Relaxed structures: Sr2HfRuO6

Biaxial strain was applied to Sr2HfRuO6 in the (110) plane. Positive strain is tensile. Indices refer to the conventional cell of the ordered crystal (P4/mmm). On the cubic axes of the simpler crystal in which Ru and Hf aren't told apart, (110) is of the type {100}. The atoms and the rest of the lattice relaxed, so that the only stress is the imposed one.

Sr2HfRuO6 (P4/mmm), -3% biaxial strain in the (110) plane, spin-polarized, relaxed in PBE (VASP):
{"group": "Cmmm", "cell": {"a": 7.85, "b": 8.228, "c": 3.935}, "sites": [["Hf", "2b", 0, 0.5, 0], ["O", "2c", 0, 0.5, 0.5], ["O", "2d", 0, 0, 0.5], ["O", "4g", 0.2462, 0, 0], ["O", "4i", 0, 0.2463, 0], ["Ru", "2a", 0, 0, 0], ["Sr", "4f", 0.25, 0.25, 0.5]]}

Sr2HfRuO6 (P4/mmm), -1.5% biaxial strain in the (110) plane, spin-polarized, relaxed in PBE (VASP):
{"group": "Cmmm", "cell": {"a": 7.971, "b": 8.15, "c": 3.996}, "sites": [["Hf", "2b", 0, 0.5, 0], ["O", "2c", 0, 0.5, 0.5], ["O", "2d", 0, 0, 0.5], ["O", "4g", 0.246, 0, 0], ["O", "4i", 0, 0.246, 0], ["Ru", "2a", 0, 0, 0], ["Sr", "4f", 0.25, 0.25, 0.5]]}

Sr2HfRuO6 (P4/mmm), +1.5% biaxial strain in the (110) plane, spin-polarized, relaxed in PBE (VASP):
{"group": "Cmmm", "cell": {"a": 8.039, "b": 8.214, "c": 4.118}, "sites": [["Hf", "2b", 0, 0.5, 0], ["O", "2c", 0, 0.5, 0.5], ["O", "2d", 0, 0, 0.5], ["O", "4g", 0.246, 0, 0], ["O", "4i", 0, 0.2462, 0], ["Ru", "2a", 0, 0, 0], ["Sr", "4f", 0.25, 0.25, 0.5]]}

Sr2HfRuO6 (P4/mmm), +3% biaxial strain in the (110) plane, spin-polarized, relaxed in PBE (VASP):
{"group": "Cmmm", "cell": {"a": 7.982, "b": 8.335, "c": 4.178}, "sites": [["Hf", "2b", 0, 0.5, 0], ["O", "2c", 0, 0.5, 0.5], ["O", "2d", 0, 0, 0.5], ["O", "4g", 0.2456, 0, 0], ["O", "4i", 0, 0.2468, 0], ["Ru", "2a", 0, 0, 0], ["Sr", "4f", 0.25, 0.25, 0.5]]}

Sr2HfRuO6 (P4/mmm), +3% biaxial strain in the (110) plane, other dimensions held, spin-polarized, relaxed in PBE (VASP):
{"group": "Cmmm", "cell": {"a": 8.092, "b": 8.335, "c": 4.178}, "sites": [["Hf", "2b", 0, 0.5, 0], ["O", "2c", 0, 0.5, 0.5], ["O", "2d", 0, 0, 0.5], ["O", "4g", 0.246, 0, 0], ["O", "4i", 0, 0.2466, 0], ["Ru", "2a", 0, 0, 0], ["Sr", "4f", 0.25, 0.25, 0.5]]}
